Relaxed structures: TaMoRhCo

In TaMoRhCo at 7.5 GPa, every Ta atom was replaced by Nb or W. Each began in the structure of TaMoRhCo, and the atoms and the lattice relaxed at 7.5 GPa within its symmetry.

NbMoRhCo (Pmmm), at 7.5 GPa, relaxed in PBE (VASP):
{"group": "Pmmm", "cell": {"a": 3.791, "b": 3.823, "c": 3.862}, "sites": [["Co", "1d", 0.5, 0, 0.5], ["Mo", "1g", 0, 0.5, 0.5], ["Nb", "1a", 0, 0, 0], ["Rh", "1f", 0.5, 0.5, 0]]}

WMoRhCo (Pmmm), at 7.5 GPa, relaxed in PBE (VASP):
{"group": "Pmmm", "cell": {"a": 3.777, "b": 3.786, "c": 3.812}, "sites": [["Co", "1d", 0.5, 0, 0.5], ["Mo", "1f", 0.5, 0.5, 0], ["Rh", "1g", 0, 0.5, 0.5], ["W", "1a", 0, 0, 0]]}
